Relaxed structures: Zr2P2O

Biaxial strain was applied to Zr2P2O in the (100) plane. Positive strain is tensile. Indices refer to the conventional cell of the ordered crystal (C2/m). The atoms and the rest of the lattice relaxed, so that the only stress is the imposed one.

Zr2P2O (C2/m), relaxed in SG4 (VASP):
{"group": "C2/m", "cell": {"a": 11.356, "b": 5.191, "c": 6.887, "beta": 117.72}, "sites": [["O", "4i", 0.1306, 0, 0.6213], ["P", "4i", 0.0238, 0.5, 0.2911], ["P", "4i", 0.1912, 0, 0.1274], ["Zr", "4i", 0.0239, 0, 0.2871], ["Zr", "4i", 0.1815, 0.5, 0.1108]]}

Zr2P2O (C2/m), relaxed in r2SCAN+SOC (our DFT code):
{"group": "C2/m", "cell": {"a": 11.557, "b": 5.235, "c": 7.108, "beta": 118.4}, "sites": [["O", "4i", 0.1283, 0, 0.6249], ["P", "4i", 0.0297, 0.5, 0.2815], ["P", "4i", 0.1834, 0, 0.1137], ["Zr", "4i", 0.0286, 0, 0.2967], ["Zr", "4i", 0.1835, 0.5, 0.1105]]}

Zr2P2O (C2/m), relaxed in HSE06 (our DFT code):
{"group": "C2/m", "cell": {"a": 11.498, "b": 5.219, "c": 7.099, "beta": 118.46}, "sites": [["O", "4i", 0.1281, 0, 0.625], ["P", "4i", 0.0297, 0.5, 0.2817], ["P", "4i", 0.1832, 0, 0.1128], ["Zr", "4i", 0.0284, 0, 0.2972], ["Zr", "4i", 0.1834, 0.5, 0.1106]]}

Zr2P2O (C2/m), relaxed in HISS+SOC (our DFT code):
{"group": "C2/m", "cell": {"a": 11.516, "b": 5.213, "c": 7.163, "beta": 119.11}, "sites": [["O", "4i", 0.1271, 0, 0.6279], ["P", "4i", 0.0353, 0.5, 0.2833], ["P", "4i", 0.18, 0, 0.1061], ["Zr", "4i", 0.03, 0, 0.3], ["Zr", "4i", 0.1838, 0.5, 0.1098]]}

Zr2P2O (C2/m), -1% biaxial strain in the (100) plane, relaxed in r2SCAN (our DFT code):
{"group": "C2/m", "cell": {"a": 11.594, "b": 5.183, "c": 7.038, "beta": 118.03}, "sites": [["O", "4i", 0.1284, 0, 0.6239], ["P", "4i", 0.0274, 0.5, 0.2806], ["P", "4i", 0.185, 0, 0.1176], ["Zr", "4i", 0.0272, 0, 0.2946], ["Zr", "4i", 0.1838, 0.5, 0.1122]]}

Zr2P2O (C2/m), -1% biaxial strain in the (100) plane, relaxed in PBEsol (our DFT code):
{"group": "C2/m", "cell": {"a": 11.423, "b": 5.141, "c": 6.852, "beta": 117.49}, "sites": [["O", "4i", 0.1303, 0, 0.6212], ["P", "4i", 0.023, 0.5, 0.2887], ["P", "4i", 0.1909, 0, 0.1282], ["Zr", "4i", 0.0235, 0, 0.2869], ["Zr", "4i", 0.1824, 0.5, 0.1125]]}

Zr2P2O (C2/m), -1% biaxial strain in the (100) plane, relaxed in SG4 (VASP):
{"group": "C2/m", "cell": {"a": 11.388, "b": 5.139, "c": 6.816, "beta": 117.43}, "sites": [["O", "4i", 0.1307, 0, 0.6205], ["P", "4i", 0.0221, 0.5, 0.2921], ["P", "4i", 0.1927, 0, 0.131], ["Zr", "4i", 0.0222, 0, 0.2845], ["Zr", "4i", 0.1818, 0.5, 0.1125]]}

Zr2P2O (C2/m), -1% biaxial strain in the (100) plane, relaxed in r2SCAN+SOC (our DFT code):
{"group": "C2/m", "cell": {"a": 11.594, "b": 5.183, "c": 7.037, "beta": 118.03}, "sites": [["O", "4i", 0.1284, 0, 0.6238], ["P", "4i", 0.0274, 0.5, 0.2806], ["P", "4i", 0.1849, 0, 0.1175], ["Zr", "4i", 0.0271, 0, 0.2945], ["Zr", "4i", 0.1839, 0.5, 0.1123]]}

Zr2P2O (C2/m), -1% biaxial strain in the (100) plane, relaxed in HSE06 (our DFT code):
{"group": "C2/m", "cell": {"a": 11.532, "b": 5.167, "c": 7.026, "beta": 118.08}, "sites": [["O", "4i", 0.1282, 0, 0.6239], ["P", "4i", 0.0273, 0.5, 0.2808], ["P", "4i", 0.185, 0, 0.1171], ["Zr", "4i", 0.0269, 0, 0.2949], ["Zr", "4i", 0.1836, 0.5, 0.1124]]}

Zr2P2O (C2/m), -1% biaxial strain in the (100) plane, relaxed in HISS+SOC (our DFT code):
{"group": "C2/m", "cell": {"a": 11.548, "b": 5.161, "c": 7.09, "beta": 118.68}, "sites": [["O", "4i", 0.1274, 0, 0.6265], ["P", "4i", 0.0324, 0.5, 0.2819], ["P", "4i", 0.1817, 0, 0.11], ["Zr", "4i", 0.0283, 0, 0.2976], ["Zr", "4i", 0.1841, 0.5, 0.112]]}

Zr2P2O (C2/m), -2% biaxial strain in the (100) plane, relaxed in r2SCAN (our DFT code):
{"group": "C2/m", "cell": {"a": 11.634, "b": 5.131, "c": 6.967, "beta": 117.7}, "sites": [["O", "4i", 0.1284, 0, 0.623], ["P", "4i", 0.0254, 0.5, 0.2797], ["P", "4i", 0.1865, 0, 0.1213], ["Zr", "4i", 0.0258, 0, 0.2925], ["Zr", "4i", 0.1842, 0.5, 0.1141]]}

Zr2P2O (C2/m), -2% biaxial strain in the (100) plane, relaxed in PBEsol (our DFT code):
{"group": "C2/m", "cell": {"a": 11.459, "b": 5.089, "c": 6.783, "beta": 117.21}, "sites": [["O", "4i", 0.1303, 0, 0.6205], ["P", "4i", 0.0214, 0.5, 0.2892], ["P", "4i", 0.1923, 0, 0.1317], ["Zr", "4i", 0.0221, 0, 0.2846], ["Zr", "4i", 0.1828, 0.5, 0.1142]]}

Zr2P2O (C2/m), -2% biaxial strain in the (100) plane, relaxed in SG4 (VASP):
{"group": "C2/m", "cell": {"a": 11.42, "b": 5.087, "c": 6.747, "beta": 117.16}, "sites": [["O", "4i", 0.1309, 0, 0.6198], ["P", "4i", 0.0205, 0.5, 0.2932], ["P", "4i", 0.1941, 0, 0.1347], ["Zr", "4i", 0.0209, 0, 0.2822], ["Zr", "4i", 0.1821, 0.5, 0.1141]]}

Zr2P2O (C2/m), -2% biaxial strain in the (100) plane, relaxed in r2SCAN+SOC (our DFT code):
{"group": "C2/m", "cell": {"a": 11.634, "b": 5.131, "c": 6.966, "beta": 117.69}, "sites": [["O", "4i", 0.1284, 0, 0.6229], ["P", "4i", 0.0254, 0.5, 0.2797], ["P", "4i", 0.1864, 0, 0.1213], ["Zr", "4i", 0.0257, 0, 0.2924], ["Zr", "4i", 0.1843, 0.5, 0.1141]]}

Zr2P2O (C2/m), -2% biaxial strain in the (100) plane, relaxed in HSE06 (our DFT code):
{"group": "C2/m", "cell": {"a": 11.568, "b": 5.115, "c": 6.955, "beta": 117.74}, "sites": [["O", "4i", 0.1283, 0, 0.6229], ["P", "4i", 0.0251, 0.5, 0.2799], ["P", "4i", 0.1867, 0, 0.1212], ["Zr", "4i", 0.0255, 0, 0.2928], ["Zr", "4i", 0.184, 0.5, 0.1141]]}

Zr2P2O (C2/m), -2% biaxial strain in the (100) plane, relaxed in HISS+SOC (our DFT code):
{"group": "C2/m", "cell": {"a": 11.58, "b": 5.109, "c": 7.019, "beta": 118.27}, "sites": [["O", "4i", 0.1275, 0, 0.6252], ["P", "4i", 0.0294, 0.5, 0.2802], ["P", "4i", 0.1836, 0, 0.1145], ["Zr", "4i", 0.0268, 0, 0.2955], ["Zr", "4i", 0.1844, 0.5, 0.1139]]}

Zr2P2O (C2/m), -3% biaxial strain in the (100) plane, relaxed in r2SCAN (our DFT code):
{"group": "C2/m", "cell": {"a": 11.677, "b": 5.078, "c": 6.896, "beta": 117.38}, "sites": [["O", "4i", 0.1284, 0, 0.6223], ["P", "4i", 0.0236, 0.5, 0.279], ["P", "4i", 0.1879, 0, 0.125], ["Zr", "4i", 0.0246, 0, 0.2904], ["Zr", "4i", 0.1847, 0.5, 0.1159]]}

Zr2P2O (C2/m), -3% biaxial strain in the (100) plane, relaxed in PBEsol (our DFT code):
{"group": "C2/m", "cell": {"a": 11.495, "b": 5.037, "c": 6.714, "beta": 116.93}, "sites": [["O", "4i", 0.1304, 0, 0.6198], ["P", "4i", 0.0198, 0.5, 0.2899], ["P", "4i", 0.1937, 0, 0.1352], ["Zr", "4i", 0.0209, 0, 0.2824], ["Zr", "4i", 0.1831, 0.5, 0.1159]]}

Zr2P2O (C2/m), -3% biaxial strain in the (100) plane, relaxed in SG4 (VASP):
{"group": "C2/m", "cell": {"a": 11.45, "b": 5.035, "c": 6.678, "beta": 116.9}, "sites": [["O", "4i", 0.131, 0, 0.6191], ["P", "4i", 0.019, 0.5, 0.2948], ["P", "4i", 0.1955, 0, 0.1383], ["Zr", "4i", 0.0197, 0, 0.28], ["Zr", "4i", 0.1824, 0.5, 0.1156]]}

Zr2P2O (C2/m), -3% biaxial strain in the (100) plane, relaxed in r2SCAN+SOC (our DFT code):
{"group": "C2/m", "cell": {"a": 11.678, "b": 5.078, "c": 6.895, "beta": 117.37}, "sites": [["O", "4i", 0.1284, 0, 0.6222], ["P", "4i", 0.0236, 0.5, 0.2789], ["P", "4i", 0.1878, 0, 0.1249], ["Zr", "4i", 0.0245, 0, 0.2904], ["Zr", "4i", 0.1848, 0.5, 0.1159]]}

Zr2P2O (C2/m), -3% biaxial strain in the (100) plane, relaxed in HSE06 (our DFT code):
{"group": "C2/m", "cell": {"a": 11.607, "b": 5.063, "c": 6.884, "beta": 117.41}, "sites": [["O", "4i", 0.1283, 0, 0.622], ["P", "4i", 0.0231, 0.5, 0.2792], ["P", "4i", 0.1883, 0, 0.1252], ["Zr", "4i", 0.0243, 0, 0.2907], ["Zr", "4i", 0.1845, 0.5, 0.1158]]}

Zr2P2O (C2/m), -3% biaxial strain in the (100) plane, relaxed in HISS+SOC (our DFT code):
{"group": "C2/m", "cell": {"a": 11.614, "b": 5.057, "c": 6.947, "beta": 117.89}, "sites": [["O", "4i", 0.1276, 0, 0.624], ["P", "4i", 0.0267, 0.5, 0.2786], ["P", "4i", 0.1854, 0, 0.1189], ["Zr", "4i", 0.0254, 0, 0.2934], ["Zr", "4i", 0.1848, 0.5, 0.1157]]}

Zr2P2O (C2/m), -3% biaxial strain in the (100) plane, other dimensions held, relaxed in r2SCAN (our DFT code):
{"group": "C2/m", "cell": {"a": 11.48, "b": 5.078, "c": 6.896, "beta": 117.68}, "sites": [["O", "4i", 0.1295, 0, 0.6229], ["P", "4i", 0.0255, 0.5, 0.2854], ["P", "4i", 0.1892, 0, 0.1254], ["Zr", "4i", 0.0258, 0, 0.2909], ["Zr", "4i", 0.1829, 0.5, 0.1126]]}

Zr2P2O (C2/m), -3% biaxial strain in the (100) plane, other dimensions held, relaxed in PBEsol (our DFT code):
{"group": "C2/m", "cell": {"a": 11.313, "b": 5.037, "c": 6.714, "beta": 117.05}, "sites": [["O", "4i", 0.1317, 0, 0.6194], ["P", "4i", 0.0206, 0.5, 0.2967], ["P", "4i", 0.1954, 0, 0.1364], ["Zr", "4i", 0.021, 0, 0.2818], ["Zr", "4i", 0.1815, 0.5, 0.1135]]}

Zr2P2O (C2/m), -3% biaxial strain in the (100) plane, other dimensions held, relaxed in SG4 (VASP):
{"group": "C2/m", "cell": {"a": 11.284, "b": 5.035, "c": 6.678, "beta": 117.0}, "sites": [["O", "4i", 0.1324, 0, 0.6187], ["P", "4i", 0.0197, 0.5, 0.3018], ["P", "4i", 0.1972, 0, 0.1395], ["Zr", "4i", 0.0197, 0, 0.2793], ["Zr", "4i", 0.1807, 0.5, 0.1134]]}

Zr2P2O (C2/m), -3% biaxial strain in the (100) plane, other dimensions held, relaxed in r2SCAN+SOC (our DFT code):
{"group": "C2/m", "cell": {"a": 11.48, "b": 5.078, "c": 6.895, "beta": 117.68}, "sites": [["O", "4i", 0.1295, 0, 0.6229], ["P", "4i", 0.0255, 0.5, 0.2855], ["P", "4i", 0.1892, 0, 0.1255], ["Zr", "4i", 0.0257, 0, 0.2908], ["Zr", "4i", 0.1829, 0.5, 0.1126]]}

Zr2P2O (C2/m), -3% biaxial strain in the (100) plane, other dimensions held, relaxed in HSE06 (our DFT code):
{"group": "C2/m", "cell": {"a": 11.421, "b": 5.063, "c": 6.884, "beta": 117.74}, "sites": [["O", "4i", 0.1293, 0, 0.6228], ["P", "4i", 0.0251, 0.5, 0.2856], ["P", "4i", 0.1897, 0, 0.1257], ["Zr", "4i", 0.0256, 0, 0.2912], ["Zr", "4i", 0.1827, 0.5, 0.1126]]}

Zr2P2O (C2/m), -3% biaxial strain in the (100) plane, other dimensions held, relaxed in HISS+SOC (our DFT code):
{"group": "C2/m", "cell": {"a": 11.437, "b": 5.057, "c": 6.947, "beta": 118.39}, "sites": [["O", "4i", 0.1284, 0, 0.6255], ["P", "4i", 0.0295, 0.5, 0.2855], ["P", "4i", 0.1869, 0, 0.1201], ["Zr", "4i", 0.0274, 0, 0.2946], ["Zr", "4i", 0.1829, 0.5, 0.1115]]}
